Computed properties of ReWSe2Te2 (P-6m2)

This crystal was modelled from TaWSe2Te2 (P-6m2; itself made from WSe2 by substitution) by replacing Ta by Re.

Structure relaxed by rev-vdW-DF2 in the program VASP.

Computing times, on virtual CPUs of a shared server
Method | k-points | One run
rev-vdW-DF2 (VASP) | 12×12×3 | 2 min on 2 CPUs
r2SCAN+rVV10 (VASP) | 12×12×3 | 4.9 min on 2 CPUs
One run is the wall time to compute the 6-atom cell from scratch, at fixed geometry with those k-points, plus any analysis of its bands, orbitals and charges, which differs between methods.

A machine-learned potential finds that this structure, once disturbed, distorts and gains at least 32 meV per atom. The density of states is a broadened average over interpolated bands, and can be 20% or more from the value at the Fermi level itself.

data_ReWSe2Te2
_symmetry_space_group_name_H-M 'P-6m2'
_symmetry_Int_Tables_number 187
_cell_length_a 3.482
_cell_length_b 3.482
_cell_length_c 13.26
_cell_angle_alpha 90
_cell_angle_beta 90
_cell_angle_gamma 120
loop_
_atom_site_label
_atom_site_fract_x
_atom_site_fract_y
_atom_site_fract_z
Se1 0.3333 0.6667 0.3838
Te1 0.6667 0.3333 0.1391
Re1 0.6667 0.3333 0.5
W1 0.3333 0.6667 0

Formation energy (eV/atom): rev-vdW-DF2 gives −0.057
Volume per atom (Å³): rev-vdW-DF2 gives 23.21
Density of states at E_F (states/eV per atom): rev-vdW-DF2 gives 0.43

It has no band gap in rev-vdW-DF2, and the states at the Fermi level are mainly Re d.